Relaxed structures: Ti2SnSe6

In Ti2SnSe6, every Ti atom was replaced by Zr or Hf. Each began in the structure of Ti2SnSe6, and the atoms and the lattice relaxed within its symmetry.

Ti2SnSe6 (C2/m), relaxed in BEEF-vdW (VASP):
{"group": "C2/m", "cell": {"a": 17.193, "b": 3.7, "c": 7.971, "beta": 108.22}, "sites": [["Se", "4i", 0.0137, 0.5, 0.2543], ["Se", "4i", 0.168, 0, 0.5568], ["Se", "4i", 0.1719, 0, 0.103], ["Sn", "2a", 0, 0, 0], ["Ti", "4i", 0.1794, 0.5, 0.3312]]}

Zr2SnSe6 (C2/m), relaxed in rev-vdW-DF2 (VASP):
{"group": "C2/m", "cell": {"a": 16.911, "b": 3.797, "c": 7.646, "beta": 103.82}, "sites": [["Se", "4i", 0.0057, 0.5, 0.2566], ["Se", "4i", 0.1631, 0, 0.5719], ["Se", "4i", 0.1704, 0, 0.076], ["Sn", "2a", 0, 0, 0], ["Zr", "4i", 0.1755, 0.5, 0.3244]]}

Zr2SnSe6 (C2/m), relaxed in BEEF-vdW (VASP):
{"group": "C2/m", "cell": {"a": 17.807, "b": 3.839, "c": 8.071, "beta": 107.28}, "sites": [["Se", "4i", 0.0112, 0.5, 0.2464], ["Se", "4i", 0.1667, 0, 0.0844], ["Se", "4i", 0.1674, 0, 0.5597], ["Sn", "2a", 0, 0, 0], ["Zr", "4i", 0.1767, 0.5, 0.3226]]}

Hf2SnSe6 (C2/m), relaxed in BEEF-vdW (VASP):
{"group": "C2/m", "cell": {"a": 17.707, "b": 3.815, "c": 8.069, "beta": 107.65}, "sites": [["Hf", "4i", 0.1748, 0.5, 0.3267], ["Se", "4i", 0.0107, 0.5, 0.2474], ["Se", "4i", 0.1672, 0, 0.0904], ["Se", "4i", 0.1684, 0, 0.5628], ["Sn", "2a", 0, 0, 0]]}

Hf2SnSe6 (C2/m), held on the lattice of Ti2SnSe6, relaxed in r2SCAN+rVV10 (VASP):
{"group": "C2/m", "cell": {"a": 16.435, "b": 3.658, "c": 7.559, "beta": 105.3}, "sites": [["Hf", "4i", 0.1711, 0.5, 0.3295], ["Se", "4i", 0.0014, 0.5, 0.2564], ["Se", "4i", 0.1635, 0, 0.5788], ["Se", "4i", 0.1713, 0, 0.0798], ["Sn", "2a", 0, 0, 0]]}

Hf2SnSe6 (C2/m), held on the lattice of Ti2SnSe6, relaxed in rev-vdW-DF2 (VASP):
{"group": "C2/m", "cell": {"a": 16.44, "b": 3.604, "c": 7.513, "beta": 104.65}, "sites": [["Hf", "4i", 0.171, 0.5, 0.332], ["Se", "4i", 0.0016, 0.5, 0.2649], ["Se", "4i", 0.163, 0, 0.5866], ["Se", "4i", 0.1725, 0, 0.0774], ["Sn", "2a", 0, 0, 0]]}

Hf2SnSe6 (C2/m), held on the lattice of Ti2SnSe6, relaxed in BEEF-vdW (VASP):
{"group": "C2/m", "cell": {"a": 17.22, "b": 3.7, "c": 7.966, "beta": 108.27}, "sites": [["Hf", "4i", 0.1736, 0.5, 0.3269], ["Se", "4i", 0.0068, 0.5, 0.2503], ["Se", "4i", 0.1653, 0, 0.5664], ["Se", "4i", 0.1699, 0, 0.0861], ["Sn", "2a", 0, 0, 0]]}
